Relaxed structures: CuO

Films of CuO with (10-10) faces were cut to different thicknesses. Each has the bulk's composition, and bare surfaces. The in-plane lattice was held at the bulk's, and all atoms relaxed.

CuO (P63mc), relaxed in LDA (GPAW):
{"group": "P6_3mc", "cell": {"a": 3.04, "c": 5.313}, "sites": [["Cu", "2b", "1/3", "2/3", 0.0114], ["O", "2b", "1/3", "2/3", 0.3646]]}

The (10-10) surface of CuO (P63mc), 5.4 Å film, relaxed in LDA (GPAW):
8
Lattice="3.04 0 0 0 5.3139 0 0 0 16.6" pbc="T T F"
O 1.52 3.453 6.453
Cu 0 2.556 6.82
Cu 1.52 5.124 7.123
O 0 0.812 7.313
O 0 3.469 9.287
Cu 1.52 2.467 9.477
Cu 0 5.213 9.78
O 1.52 0.796 10.147

The (10-10) surface of CuO (P63mc), 8.1 Å film, relaxed in LDA (GPAW):
12
Lattice="3.04 0 0 0 5.3139 0 0 0 19.3" pbc="T T F"
O 1.52 3.354 6.526
Cu 1.52 5.091 7.006
Cu 0 2.649 7.276
O 0 0.766 7.424
O 0 3.402 9.117
Cu 0 5.313 9.302
Cu 1.52 2.656 9.998
O 1.52 0.745 10.183
O 1.52 3.423 11.876
Cu 1.52 5.306 12.024
Cu 0 2.434 12.294
O 0 0.697 12.774

The (10-10) surface of CuO (P63mc), 10.8 Å film, relaxed in LDA (GPAW):
16
Lattice="3.04 0 0 0 5.3139 0 0 0 22" pbc="T T F"
O 1.52 3.339 6.568
Cu 1.52 5.083 7.01
Cu 0 2.629 7.325
O 0 0.751 7.427
O 0 3.382 9.155
Cu 0 5.28 9.311
Cu 1.52 2.66 10.072
O 1.52 0.767 10.164
O 1.52 3.424 11.836
Cu 1.52 0.003 11.928
Cu 0 2.623 12.689
O 0 0.725 12.845
O 0 3.408 14.573
Cu 0 5.286 14.675
Cu 1.52 2.426 14.99
O 1.52 0.682 15.432
